Relaxed structures: GaAl7P3As5

One point defect at a time was put into GaAl7P3As5: Al vacancy (site 6 of 7); Al vacancy (site 7 of 7); As vacancy (site 4 of 5). The perfect cell has 32 atoms. Its lattice was held, and the atoms relaxed.

GaAl7P3As5 (Pm), relaxed in PBEsol (our DFT code):
{"group": "Pm", "cell": {"a": 9.683, "b": 3.956, "c": 9.689, "beta": 109.45}, "sites": [["Al", "1a", 0, 0, 0.9941], ["Al", "1a", 0.2393, 0, 0.7419], ["Al", "1a", 0.5024, 0, 0.5076], ["Al", "1a", 0.7541, 0, 0.252], ["Al", "1b", 0.1345, 0.5, 0.3814], ["Al", "1b", 0.3765, 0.5, 0.1244], ["Al", "1b", 0.6214, 0.5, 0.8678], ["As", "1a", 0.5026, 0, 0.2542], ["As", "1a", 0.7483, 0, 0.9969], ["As", "1b", 0.125, 0.5, 0.1251], ["As", "1b", 0.3686, 0.5, 0.8692], ["As", "1b", 0.8814, 0.5, 0.3809], ["Ga", "1b", 0.8722, 0.5, 0.6306], ["P", "1a", 0.254, 0, 0.5016], ["P", "1a", 0.995, 0, 0.7475], ["P", "1b", 0.6247, 0.5, 0.6248]]}

GaAl7P3As5 (Pm), relaxed in SG4 (VASP):
{"group": "Pm", "cell": {"a": 9.667, "b": 3.949, "c": 9.67, "beta": 109.53}, "sites": [["Al", "1a", 0.1327, 0, 0.3791], ["Al", "1a", 0.6181, 0, 0.8648], ["Al", "1a", 0.8756, 0, 0.6234], ["Al", "1b", 0.0062, 0.5, 0], ["Al", "1b", 0.2586, 0.5, 0.7615], ["Al", "1b", 0.4919, 0.5, 0.4976], ["Al", "1b", 0.748, 0.5, 0.2455], ["As", "1a", 0.1311, 0, 0.6319], ["As", "1a", 0.6187, 0, 0.118], ["As", "1a", 0.8748, 0, 0.8749], ["As", "1b", 0.0034, 0.5, 0.2518], ["As", "1b", 0.7454, 0.5, 0.497], ["Ga", "1a", 0.369, 0, 0.128], ["P", "1a", 0.3754, 0, 0.3753], ["P", "1b", 0.2527, 0.5, 0.0053], ["P", "1b", 0.4983, 0.5, 0.7457]]}

A neutral Al vacancy (site 6 of 7) in GaAl7P3As5 (Pm), 32-atom cell, relaxed in PBEsol (our DFT code):
31
Lattice="0 -7.9121 0 9.683 0 0.0008 -3.2269 -3.9561 9.1355" pbc="T T T"
Al 3.231 -5.918 1.062
Al 3.231 -1.994 1.062
As 0.785 -5.944 1.181
As 0.785 -1.968 1.181
As 4.04 -7.912 2.264
Al 6.495 -7.912 2.304
As 4.047 -3.956 2.292
Al 6.505 -3.956 2.326
As 7.32 -5.945 3.508
As 7.32 -1.967 3.508
Al 0.103 -6.003 3.571
Al 0.103 -1.909 3.571
P 0.861 -3.956 4.547
Al 3.215 -7.912 4.617
Al 3.255 -3.956 4.633
P 0.864 -7.912 4.784
P 4.061 -9.876 5.694
P 4.061 -5.948 5.694
Ga 6.453 -9.825 5.821
Ga 6.453 -5.999 5.821
Al -0.117 -3.956 6.704
P 7.197 -3.956 6.823
P -2.325 -7.912 6.912
As 0.695 -9.845 7.82
As 0.695 -5.98 7.82
Al 3.168 -9.88 7.89
Al 3.168 -5.944 7.89
As 3.994 -7.912 9.103
Al 6.464 -7.912 9.094
As 4.003 -3.956 9.088
Al 6.472 -3.956 9.087

A neutral Al vacancy (site 7 of 7) in GaAl7P3As5 (Pm), 32-atom cell, relaxed in PBEsol (our DFT code):
31
Lattice="0 -7.9121 0 9.683 0 0.0008 -3.2269 -3.9561 9.1355" pbc="T T T"
As 0.747 -5.934 1.11
Al 3.212 -5.934 1.144
As 0.793 -1.978 1.127
Al 3.259 -1.978 1.128
Al 6.469 -7.93 2.227
Al 6.469 -3.939 2.227
As 4.019 -7.901 2.36
As 4.019 -3.967 2.36
As 7.289 -5.934 3.419
Al 0.069 -5.934 3.485
Al 0.089 -1.978 3.501
As 7.306 -1.978 3.45
P 0.851 -7.901 4.607
P 0.851 -3.967 4.607
Al 3.247 -7.863 4.723
Al 3.247 -4.005 4.723
P 4.063 -9.89 5.699
Ga 6.381 -5.934 5.743
Ga 6.459 -9.89 5.765
P 4.035 -5.934 5.89
P 7.262 -7.885 6.824
Al -0.013 -7.836 6.84
Al -0.013 -4.032 6.84
P 7.262 -3.983 6.824
As 0.741 -9.89 7.946
Al 3.192 -9.89 7.897
As 1.051 -5.934 8.024
Al 6.398 -7.887 9.043
As 3.919 -7.806 8.975
As 3.919 -4.062 8.975
Al 6.398 -3.981 9.043

A neutral Al vacancy (site 7 of 7) in GaAl7P3As5 (Pm), 32-atom cell, relaxed in SG4 (VASP):
31
Lattice="0 -7.8983 0 9.6702 0 -0.0046 -3.2277 -3.9491 9.1127" pbc="T T T"
As 0.73 -5.924 1.099
Al 3.2 -5.924 1.137
As 0.79 -1.975 1.122
Al 3.257 -1.975 1.118
Al 6.456 -7.917 2.203
Al 6.456 -3.93 2.203
As 4.006 -7.886 2.361
As 4.006 -3.962 2.361
As 7.276 -5.924 3.397
As 7.298 -1.975 3.433
Al 0.07 -5.924 3.478
Al 0.094 -1.975 3.499
P 0.852 -7.885 4.601
P 0.852 -3.963 4.601
Al 3.243 -7.84 4.727
Al 3.243 -4.008 4.727
P 4.062 -9.873 5.679
Ga 6.359 -5.924 5.717
Ga 6.454 -9.873 5.751
P 4.019 -5.924 5.922
P 7.254 -7.865 6.798
Al -0.013 -7.806 6.828
Al -0.013 -4.042 6.828
P 7.254 -3.983 6.798
As 0.732 -9.873 7.92
Al 3.184 -9.873 7.87
As 1.108 -5.924 8.014
As 3.89 -7.763 8.921
As 3.89 -4.084 8.921
Al 6.374 -7.868 9.004
Al 6.374 -3.979 9.004

A neutral As vacancy (site 4 of 5) in GaAl7P3As5 (Pm), 32-atom cell, spin-polarized, relaxed in PBEsol (our DFT code):
31
Lattice="0 -7.9121 0 9.683 0 0.0008 -3.2269 -3.9561 9.1355" pbc="T T T"
Al 3.556 -1.978 0.775
As 1.027 -1.978 1.056
As 0.753 -5.934 1.155
Al 3.222 -5.934 1.177
As 4.043 -7.953 2.277
Al 6.485 -7.886 2.306
Al 6.485 -3.983 2.306
As 4.043 -3.916 2.277
Al 0.149 -1.978 3.432
As 7.361 -1.978 3.428
Al 0.038 -5.934 3.512
As 7.26 -5.934 3.551
P 0.845 -7.906 4.605
Al 3.232 -7.915 4.627
P 0.845 -3.962 4.605
Al 3.232 -3.954 4.627
P 4.057 -9.89 5.699
Ga 6.464 -9.89 5.726
P 3.887 -5.934 5.826
Ga 6.313 -5.934 5.835
Al -0.057 -7.906 6.811
P 7.238 -7.903 6.847
Al -0.057 -3.962 6.811
P 7.238 -3.965 6.847
Al 3.259 -9.89 7.939
As 0.789 -9.89 7.985
Al 2.815 -5.934 8.08
As 3.993 -7.87 9.101
Al 6.467 -7.874 9.092
As 3.993 -3.998 9.101
Al 6.467 -3.994 9.092

A neutral As vacancy (site 4 of 5) in GaAl7P3As5 (Pm), 32-atom cell, spin-polarized, relaxed in r2SCAN (our DFT code):
31
Lattice="0 -7.9189 0 9.6951 0 0.002 -3.2298 -3.9594 9.1474" pbc="T T T"
Al 3.582 -1.98 0.835
As 1.029 -1.98 1.045
As 0.772 -5.939 1.156
Al 3.233 -5.939 1.178
As 4.059 -7.941 2.301
Al 6.498 -7.889 2.316
Al 6.498 -3.989 2.316
As 4.059 -3.938 2.301
Al 0.142 -1.98 3.408
As 7.364 -1.98 3.431
Al 0.037 -5.939 3.506
As 7.275 -5.939 3.554
P 0.843 -7.919 4.586
Al 3.232 -7.914 4.642
P 0.843 -3.959 4.586
Al 3.232 -3.965 4.642
P 4.045 -9.899 5.709
Ga 6.451 -9.899 5.726
Ga 6.318 -5.939 5.835
P 3.885 -5.939 5.852
Al -0.083 -7.957 6.773
Al -0.083 -3.921 6.773
P 7.234 -7.917 6.852
P 7.234 -3.961 6.852
As 0.793 -9.899 7.993
Al 3.267 -9.899 7.955
Al 2.847 -5.939 8.144
Al -3.209 -7.888 9.105
As 4.016 -7.893 9.129
Al -3.209 -3.99 9.105
As 4.016 -3.986 9.129
